Computed properties of Mo2CoNi2Si4 (P-3m1)

The starting structure is that of NiSi2 (Fm-3m), with 1/3 of the Si replaced by Mo and 1/3 of the Ni replaced by Co in one ordered arrangement.

How was it computed?
r2SCAN: meta-GGA DFT (our DFT code), gave the structure
HSE06: hybrid DFT (our DFT code), at the r2SCAN geometry
PBEsol: plane-wave DFT (our DFT code), relaxed for itself
SevenNet-l3i5: machine-learned potential, relaxed for itself

Computing times, on virtual CPUs of a shared AMD EPYC server
Method | k-points | One run
r2SCAN (our DFT code) | 10×10×3 | 41 s on 1 CPU
r2SCAN (VASP) | 10×10×3 | not given
PBEsol (our DFT code) | 10×10×3 | 21 s on 1 CPU
r2SCAN (our DFT code, second run) | 10×10×3 | 27 s on 1 CPU
HSE06 (our DFT code) | 10×10×3 | 41 s on 6 CPUs
HSEsol (our DFT code) | 10×10×3 | 36 s on 6 CPUs
SevenNet-l3i5 | n/a | under 1 s on 1 CPU
One run is the wall time to compute the 9-atom cell from scratch, at fixed geometry with those k-points, plus any analysis of its bands, orbitals and charges, which differs between methods.

The properties listed below are for a state with no moment on Co or Ni. HSE06 tends to make a metal's bands too wide and its moments too large, so a GGA is often nearer to measurement. The density of states is a broadened average over interpolated bands, and can be 20% or more from the value at the Fermi level itself.

Where are the atoms?
The crystal is trigonal (P-3m1). Its primitive cell in extended XYZ format, in Å:
9
Lattice="3.7766 0 0 -1.8883 3.2706 0 0 0 10.0735" pbc="T T T"
Si 0 2.18 5.977
Si 1.888 1.09 4.097
Si 0 2.18 0.857
Si 1.888 1.09 9.216
Co 0 0 5.037
Ni 0 2.18 8.6
Ni 1.888 1.09 1.473
Mo 0 0 7.522
Mo 0 0 2.551

What does the calculation predict?
Property | Method and value
Formation energy (eV/atom) | r2SCAN gives −0.127, PBEsol gives −0.222, SevenNet-l3i5 gives −0.315
Volume per atom (Å³) | r2SCAN gives 13.83, PBEsol gives 13.70, SevenNet-l3i5 gives 13.96
Bulk modulus (GPa) | PBEsol gives 194
Density of states at E_F (states/eV per atom) | r2SCAN gives 0.95, HSE06 gives 0.42, PBEsol gives 0.95
Shear modulus (GPa) | PBEsol gives 73
Debye temperature from elasticity (K) | PBEsol gives 469

It has no band gap in r2SCAN. It has none in HSE06 or HSEsol either.

What is known of its stability?
At 0 K, PBEsol finds no imaginary vibration at the zone centre, though SevenNet-l3i5 finds it unstable against strain.